Relaxed structures: Hf2CoNi3Si4

In Hf2CoNi3Si4, every Ni atom was replaced by Ru, Pd, Ir or Pt. Each began in the structure of Hf2CoNi3Si4, and the atoms and the lattice relaxed within its symmetry.

Hf2CoRu3Si4 (C222), relaxed in PBE (VASP):
{"group": "C222", "cell": {"a": 5.647, "b": 9.428, "c": 5.648}, "sites": [["Co", "2d", 0, 0, 0.5], ["Hf", "4k", 0.25, 0.25, 0.7519], ["Ru", "2a", 0, 0, 0], ["Ru", "2b", 0, 0.5, 0], ["Ru", "2c", 0, 0.5, 0.5], ["Si", "8l", 0.2442, 0.1264, 0.2561]]}

Hf2CoPt3Si4 (C222), spin-polarized, relaxed in PBE (VASP):
{"group": "C222", "cell": {"a": 5.541, "b": 10.057, "c": 5.535}, "sites": [["Co", "2d", 0, 0, 0.5], ["Hf", "4k", 0.25, 0.25, 0.7466], ["Pt", "2a", 0, 0, 0], ["Pt", "2b", 0, 0.5, 0], ["Pt", "2c", 0, 0.5, 0.5], ["Si", "8l", 0.2353, 0.1378, 0.2637]]}

Hf2CoPt3Si4 (C222), held on the lattice of Hf2CoNi3Si4, spin-polarized, relaxed in PBE (VASP):
{"group": "C222", "cell": {"a": 5.292, "b": 9.703, "c": 5.29}, "sites": [["Co", "2d", 0, 0, 0.5], ["Hf", "4k", 0.25, 0.25, 0.7538], ["Pt", "2a", 0, 0, 0], ["Pt", "2b", 0, 0.5, 0], ["Pt", "2c", 0, 0.5, 0.5], ["Si", "8l", 0.2328, 0.1403, 0.2666]]}
